Relaxed structures: HfTi3Mo2Pt2

Biaxial strain was applied to HfTi3Mo2Pt2 in the (110) plane. Positive strain is tensile. Indices refer to the conventional cell of the ordered crystal (I4mm). On the tetragonal axes of the simpler crystal in which Ti and Hf aren't told apart, (110) is of the type {100}. The atoms and the rest of the lattice relaxed, so that the only stress is the imposed one.

HfTi3Mo2Pt2 (I4mm), relaxed in rev-vdW-DF2 (VASP):
{"group": "I4mm", "cell": {"a": 4.543, "c": 12.511}, "sites": [["Hf", "2a", 0, 0, 0.8753], ["Mo", "4b", 0, 0.5, 0.0036], ["Pt", "4b", 0, 0.5, 0.248], ["Ti", "2a", 0, 0, 0.1214], ["Ti", "2a", 0, 0, 0.3815], ["Ti", "2a", 0, 0, 0.6186]]}

HfTi3Mo2Pt2 (I4mm), relaxed in vdW-DF2 (VASP):
{"group": "I4mm", "cell": {"a": 4.668, "c": 12.879}, "sites": [["Hf", "2a", 0, 0, 0.8756], ["Mo", "4b", 0, 0.5, 0.0038], ["Pt", "4b", 0, 0.5, 0.248], ["Ti", "2a", 0, 0, 0.1203], ["Ti", "2a", 0, 0, 0.3832], ["Ti", "2a", 0, 0, 0.6175]]}

HfTi3Mo2Pt2 (I4mm), relaxed in HSE06 (our DFT code):
{"group": "I4mm", "cell": {"a": 4.533, "c": 12.592}, "sites": [["Hf", "2a", 0, 0, 0.8755], ["Mo", "4b", 0, 0.5, 0.0038], ["Pt", "4b", 0, 0.5, 0.2478], ["Ti", "2a", 0, 0, 0.1206], ["Ti", "2a", 0, 0, 0.3827], ["Ti", "2a", 0, 0, 0.618]]}

HfTi3Mo2Pt2 (I4mm), -1.2% biaxial strain in the (110) plane, relaxed in r2SCAN (our DFT code):
{"group": "Fmm2", "cell": {"a": 6.356, "b": 6.517, "c": 12.405}, "sites": [["Hf", "4a", 0, 0, 0.8751], ["Mo", "8b", 0.25, 0.25, 0.0036], ["Pt", "8b", 0.25, 0.25, 0.248], ["Ti", "4a", 0, 0, 0.1218], ["Ti", "4a", 0, 0, 0.3809], ["Ti", "4a", 0, 0, 0.619]]}

HfTi3Mo2Pt2 (I4mm), -1.2% biaxial strain in the (110) plane, relaxed in PBEsol (our DFT code):
{"group": "Fmm2", "cell": {"a": 6.314, "b": 6.475, "c": 12.292}, "sites": [["Hf", "4a", 0, 0, 0.8753], ["Mo", "8b", 0.25, 0.25, 0.0036], ["Pt", "8b", 0.25, 0.25, 0.2478], ["Ti", "4a", 0, 0, 0.122], ["Ti", "4a", 0, 0, 0.3808], ["Ti", "4a", 0, 0, 0.619]]}

HfTi3Mo2Pt2 (I4mm), -1.2% biaxial strain in the (110) plane, relaxed in vdW-DF2 (VASP):
{"group": "Fmm2", "cell": {"a": 6.523, "b": 6.68, "c": 12.724}, "sites": [["Hf", "4a", 0, 0, 0.8756], ["Mo", "8b", 0.25, 0.25, 0.0037], ["Pt", "8b", 0.25, 0.25, 0.248], ["Ti", "4a", 0, 0, 0.1207], ["Ti", "4a", 0, 0, 0.3826], ["Ti", "4a", 0, 0, 0.6176]]}

HfTi3Mo2Pt2 (I4mm), +1.2% biaxial strain in the (110) plane, relaxed in r2SCAN (our DFT code):
{"group": "Fmm2", "cell": {"a": 6.352, "b": 6.511, "c": 12.706}, "sites": [["Hf", "4a", 0, 0, 0.125], ["Mo", "8b", 0.25, 0.25, 0.4963], ["Pt", "8b", 0.25, 0.25, 0.2522], ["Ti", "4a", 0, 0, 0.3811], ["Ti", "4a", 0, 0, 0.6183], ["Ti", "4a", 0, 0, 0.8787]]}

HfTi3Mo2Pt2 (I4mm), +1.2% biaxial strain in the (110) plane, relaxed in PBEsol (our DFT code):
{"group": "Fmm2", "cell": {"a": 6.308, "b": 6.467, "c": 12.591}, "sites": [["Hf", "4a", 0, 0, 0.1247], ["Mo", "8b", 0.25, 0.25, 0.4962], ["Pt", "8b", 0.25, 0.25, 0.2524], ["Ti", "4a", 0, 0, 0.3811], ["Ti", "4a", 0, 0, 0.6184], ["Ti", "4a", 0, 0, 0.8786]]}

HfTi3Mo2Pt2 (I4mm), +1.2% biaxial strain in the (110) plane, relaxed in vdW-DF2 (VASP):
{"group": "Fmm2", "cell": {"a": 6.525, "b": 6.681, "c": 13.034}, "sites": [["Hf", "4a", 0, 0, 0.1244], ["Mo", "8b", 0.25, 0.25, 0.4962], ["Pt", "8b", 0.25, 0.25, 0.2521], ["Ti", "4a", 0, 0, 0.3826], ["Ti", "4a", 0, 0, 0.6164], ["Ti", "4a", 0, 0, 0.88]]}

HfTi3Mo2Pt2 (I4mm), +2.4% biaxial strain in the (110) plane, relaxed in r2SCAN (our DFT code):
{"group": "Fmm2", "cell": {"a": 6.281, "b": 6.588, "c": 12.857}, "sites": [["Hf", "4a", 0, 0, 0.125], ["Mo", "8b", 0.25, 0.25, 0.4962], ["Pt", "8b", 0.25, 0.25, 0.2523], ["Ti", "4a", 0, 0, 0.3812], ["Ti", "4a", 0, 0, 0.6178], ["Ti", "4a", 0, 0, 0.8789]]}

HfTi3Mo2Pt2 (I4mm), +2.4% biaxial strain in the (110) plane, relaxed in PBEsol (our DFT code):
{"group": "Fmm2", "cell": {"a": 6.233, "b": 6.544, "c": 12.74}, "sites": [["Hf", "4a", 0, 0, 0.1248], ["Mo", "8b", 0.25, 0.25, 0.4961], ["Pt", "8b", 0.25, 0.25, 0.2525], ["Ti", "4a", 0, 0, 0.3811], ["Ti", "4a", 0, 0, 0.618], ["Ti", "4a", 0, 0, 0.8787]]}

HfTi3Mo2Pt2 (I4mm), +2.4% biaxial strain in the (110) plane, relaxed in rev-vdW-DF2 (VASP):
{"group": "Fmm2", "cell": {"a": 6.269, "b": 6.579, "c": 12.811}, "sites": [["Hf", "4a", 0, 0, 0.1249], ["Mo", "8b", 0.25, 0.25, 0.4962], ["Pt", "8b", 0.25, 0.25, 0.2523], ["Ti", "4a", 0, 0, 0.3814], ["Ti", "4a", 0, 0, 0.6178], ["Ti", "4a", 0, 0, 0.879]]}

HfTi3Mo2Pt2 (I4mm), +2.4% biaxial strain in the (110) plane, relaxed in vdW-DF2 (VASP):
{"group": "Fmm2", "cell": {"a": 6.451, "b": 6.76, "c": 13.188}, "sites": [["Hf", "4a", 0, 0, 0.1245], ["Mo", "8b", 0.25, 0.25, 0.4961], ["Pt", "8b", 0.25, 0.25, 0.2522], ["Ti", "4a", 0, 0, 0.3827], ["Ti", "4a", 0, 0, 0.6158], ["Ti", "4a", 0, 0, 0.8803]]}

HfTi3Mo2Pt2 (I4mm), +2.4% biaxial strain in the (110) plane, relaxed in HSE06 (our DFT code):
{"group": "Fmm2", "cell": {"a": 6.264, "b": 6.565, "c": 12.893}, "sites": [["Hf", "4a", 0, 0, 0.1246], ["Mo", "8b", 0.25, 0.25, 0.4961], ["Pt", "8b", 0.25, 0.25, 0.2525], ["Ti", "4a", 0, 0, 0.382], ["Ti", "4a", 0, 0, 0.6164], ["Ti", "4a", 0, 0, 0.8798]]}

HfTi3Mo2Pt2 (I4mm), +2.4% biaxial strain in the (110) plane, other dimensions held, relaxed in r2SCAN (our DFT code):
{"group": "Fmm2", "cell": {"a": 6.434, "b": 6.588, "c": 12.857}, "sites": [["Hf", "4a", 0, 0, 0.1253], ["Mo", "8b", 0.25, 0.25, 0.4962], ["Pt", "8b", 0.25, 0.25, 0.2519], ["Ti", "4a", 0, 0, 0.3815], ["Ti", "4a", 0, 0, 0.6179], ["Ti", "4a", 0, 0, 0.879]]}

HfTi3Mo2Pt2 (I4mm), +2.4% biaxial strain in the (110) plane, other dimensions held, relaxed in PBEsol (our DFT code):
{"group": "Fmm2", "cell": {"a": 6.39, "b": 6.544, "c": 12.74}, "sites": [["Hf", "4a", 0, 0, 0.125], ["Mo", "8b", 0.25, 0.25, 0.4962], ["Pt", "8b", 0.25, 0.25, 0.2522], ["Ti", "4a", 0, 0, 0.3814], ["Ti", "4a", 0, 0, 0.618], ["Ti", "4a", 0, 0, 0.8788]]}

HfTi3Mo2Pt2 (I4mm), +2.4% biaxial strain in the (110) plane, other dimensions held, relaxed in vdW-DF2 (VASP):
{"group": "Fmm2", "cell": {"a": 6.602, "b": 6.76, "c": 13.188}, "sites": [["Hf", "4a", 0, 0, 0.1245], ["Mo", "8b", 0.25, 0.25, 0.4962], ["Pt", "8b", 0.25, 0.25, 0.2518], ["Ti", "4a", 0, 0, 0.3832], ["Ti", "4a", 0, 0, 0.6157], ["Ti", "4a", 0, 0, 0.8806]]}
